Hg2AgSb (Amm2)

This crystal was modelled from In2AuSb (Amm2) by replacing Au by Ag, then replacing In by Hg.

Structure relaxed by PBEsol in the program VASP.

Computing times, on virtual CPUs of a shared Intel Xeon server
Method | k-points | One run
PBEsol (VASP) | 9×9×9 | 2.7 min on 2 CPUs
MS-PBEl (VASP) | 9×9×9 | 4.4 min on 2 CPUs
r2SCAN (VASP) | 9×9×9 | 1.9 min on 6 CPUs
HSE06 (VASP) | 8×8×8 | 44 min on 16 CPUs
One run is the wall time to compute the 4-atom cell from scratch, at fixed geometry with those k-points, plus any analysis of its bands, orbitals and charges, which differs between methods. HSE06 (VASP) takes its exact exchange from every second k-point along each axis.

The cell's proportions changed by 28% as it relaxed. A machine-learned potential finds that this structure, once disturbed, distorts and gains at least 21 meV per atom. The Fermi velocity is from interpolated bands, which at times puts it 10 to 20% too low. The density of states is a broadened average over interpolated bands, and can be 20% or more from the value at the Fermi level itself.

The crystal is orthorhombic, Amm2 (No. 38), with a = 5.228 Å, b = 4.941 Å, c = 8.370 Å. Its sites are Hg 2a (0, 0, 0.576), 2b (1/2, 0, 0.180); Sb 2b (1/2, 0, 0.838); Ag 2a (0, 0, 0.927).

Formation energy (eV/atom): PBEsol gives 0.130
Volume per atom (Å³): PBEsol gives 27.03
Density of states at E_F (states/eV per atom): PBEsol gives 0.15
Mean Fermi velocity (10⁵ m/s): PBEsol gives 8.1

It has no band gap in PBEsol. It has none in HSE06 either.

r2SCAN in the program VASP and the machine-learned potential PET-MAD-S 1.6 relax the crystal into a higher symmetry, or very nearly so. In PBEsol it is unstable against its elements.